Ag7Sn2 (P-3m1)

Ag7Sn2 was derived from Ag7Al2 (P-3m1) by replacing Al by Sn.

The geometry is from r2SCAN (VASP, 450 eV cutoff) under symmetry constraints. Values from PBEsol (VASP) and the machine-learned potential PET-OMat-S follow a separate relaxation.

Computing times, on virtual CPUs of a shared Intel Xeon server
Method | k-points | One run
r2SCAN (VASP) | 8×8×4 | not given
r2SCAN (GPAW) | 8×8×4 | 13 min on 8 CPUs
PBEsol (VASP) | 8×8×4 | not given
MS0 (VASP) | 8×8×4 | not given
LAK (VASP) | 8×8×4 | not given
PET-OMat-S | n/a | under 1 s on 1 CPU
One run is the wall time to compute the 9-atom cell from scratch, at fixed geometry with those k-points, plus any analysis of its bands, orbitals and charges, which differs between methods.

A machine-learned potential finds that this structure, once disturbed, distorts and gains at least 28 meV per atom. The density of states is a broadened average over interpolated bands, and can be 20% or more from the value at the Fermi level itself.

The crystal is trigonal, P-3m1 (No. 164), with a = 4.747 Å, c = 8.666 Å. Its sites are Sn 2d (2/3, 1/3, 0.228); Ag 1a (0, 0, 0), 2c (0, 0, 0.336), 2d (1/3, 2/3, 0.107), 2d (1/3, 2/3, 0.442).

Property | Method and value
Formation energy (eV/atom) | r2SCAN gives 0.045, PBEsol gives −0.012, PET-OMat-S gives 0.004
Volume per atom (Å³) | r2SCAN gives 18.79, PBEsol gives 18.09, PET-OMat-S gives 19.40
Density of states at E_F (states/eV per atom) | r2SCAN gives 0.22, PBEsol gives 0.24

It has no band gap in r2SCAN.

At 0 K, PET-OMat-S finds almost no stiffness against one strain. In r2SCAN it is unstable against its elements.